Crystal record: Ta2V2Cr7WMo4 (I-42m)

This crystal was modelled from TaVW4Mo2 (P-4m2) by replacing 87.5% of the W by Cr in an ordered pattern.

Method
The geometry is from r2SCAN (VASP, 500 eV cutoff) under symmetry constraints. Single-point runs followed with optPBE-vdW (VASP). Values from PBEsol (VASP) and the machine-learned potential MACE-MPA-0 follow a separate relaxation.

Computing times, on virtual CPUs of a shared Intel Xeon server
Method | k-points | One run
r2SCAN (VASP) | 6×6×6 | not given
r2SCAN (GPAW) | 6×6×6 | 15 min on 8 CPUs
PBEsol (VASP) | 6×6×6 | not given
optPBE-vdW (VASP) | 6×6×6 | not given
MACE-MPA-0 | n/a | under 1 s on 1 CPU
One run is the wall time to compute the 16-atom cell from scratch, at fixed geometry with those k-points, plus any analysis of its bands, orbitals and charges, which differs between methods.

The properties listed below are for a state with no moment on Cr. optPBE-vdW is a nonlocal van der Waals functional whose exchange was fitted to molecular dimers. The density of states is a broadened average over interpolated bands, and can be 20% or more from the value at the Fermi level itself. A review of the runs doubts the formation energy from r2SCAN (VASP), as the reference from which the result counts may be unsound.

Structure
The crystal is tetragonal (I-42m). Its primitive cell in extended XYZ format, in Å:
16
Lattice="-4.2714 4.2714 0 -4.2714 -4.2714 0 4.2714 0 6.0535" pbc="T T T"
V -2.136 -2.136 3.027
V -2.136 2.136 3.027
Mo 0 2.169 4.511
Mo 0 -2.169 4.511
Mo -6.374 0 1.542
Mo -2.169 0 1.542
Ta 0 0 0.002
Ta 0 0 6.052
Cr -2.136 -2.136 0
Cr -2.136 2.136 0
Cr -4.271 0 3.027
Cr -4.271 -2.12 1.53
Cr -4.271 2.12 1.53
Cr 2.151 0 4.524
Cr -2.151 0 4.524
W 0 0 3.027

Properties
Property | Method and value
Formation energy (eV/atom) | r2SCAN gives 0.159, PBEsol gives 0.025, MACE-MPA-0 gives 0.036
Volume per atom (Å³) | r2SCAN gives 13.81, PBEsol gives 13.57, MACE-MPA-0 gives 14.18
Bulk modulus (GPa) | MACE-MPA-0 gives 274
Density of states within 0.4 eV of E_F (states/eV per atom) | r2SCAN gives 0.59, PBEsol gives 0.62, optPBE-vdW gives 0.65

It has no band gap in r2SCAN.

Stability
At 0 K, MACE-MPA-0 finds no imaginary vibration in a supercell of 64 atoms. In r2SCAN it is unstable against its elements.